Crystal record: CsNaPdI2Br4 (I-4m2)

CsNaPdI2Br4 was built from Cs2PdI2Br4 (I4/mmm) by replacing 50% of the Cs by Na in an ordered pattern.

r2SCAN: meta-GGA DFT (our DFT code), gave the structure
HSE06+D3(BJ): hybrid DFT (our DFT code), at the r2SCAN geometry
LDA: plane-wave DFT (our DFT code), relaxed for itself

Computing times, on virtual CPUs of a shared Intel Xeon (Granite Rapids) server
Method | k-points | One run
r2SCAN (our DFT code) | 5×5×5 | 3.1 min on 1 CPU
r2SCAN (GPAW) | 5×5×5 | not given
LDA (our DFT code) | 5×5×5 | 98 s on 1 CPU
TPSS (VASP) | 5×5×5 | not given
HSE06+D3(BJ) (our DFT code) | 3×3×3 | 3.4 min on 2 CPUs
One run is the wall time to compute the 9-atom cell from scratch, at fixed geometry with those k-points, plus any analysis of its bands, orbitals and charges, which differs between methods.

A machine-learned potential finds that this structure, once disturbed, distorts and gains at least 50 meV per atom. Spin-orbit coupling is left out of the properties listed below, though the crystal holds I. The formation energy's elemental references include the Br2 molecule and the I2 molecule. A review of the runs doubts the band gap from HSE06+D3(BJ) (our DFT code), as the k-points may have missed a band edge, or a crossing of bands.

The crystal is tetragonal (I-4m2). Its primitive cell in extended XYZ format, in Å:
9
Lattice="-4.2002 4.2002 4.4424 4.2002 -4.2002 4.4424 4.2002 4.2002 -4.4424" pbc="T T T"
Br 1.74 1.74 0
Br 2.46 -2.46 4.442
Br -2.46 2.46 4.442
Br 2.46 2.46 4.442
Pd 0 0 0
I 0 0 3.008
I 0 0 5.877
Na 0 4.2 2.221
Cs 4.2 0 2.221

Pd has 4 Br at 2.46 and 2 I at 3.01 Å.

At 0 K, LDA finds it unstable, with imaginary vibration at the zone centre (down to 84i cm⁻¹).

Property | Method and value
Band gap (eV) | r2SCAN gives 0.64, HSE06+D3(BJ) gives 1.35, LDA gives 0.00
Formation energy (eV/atom) | r2SCAN gives −1.087, LDA gives −1.147
Volume per atom (Å³) | r2SCAN gives 34.83, LDA gives 30.64
Harmonic-mean electron mass (m_e) | r2SCAN gives 0.177

In r2SCAN the gap is indirect; the valence edge is mainly I p and Br p; the conduction edge is mainly I p.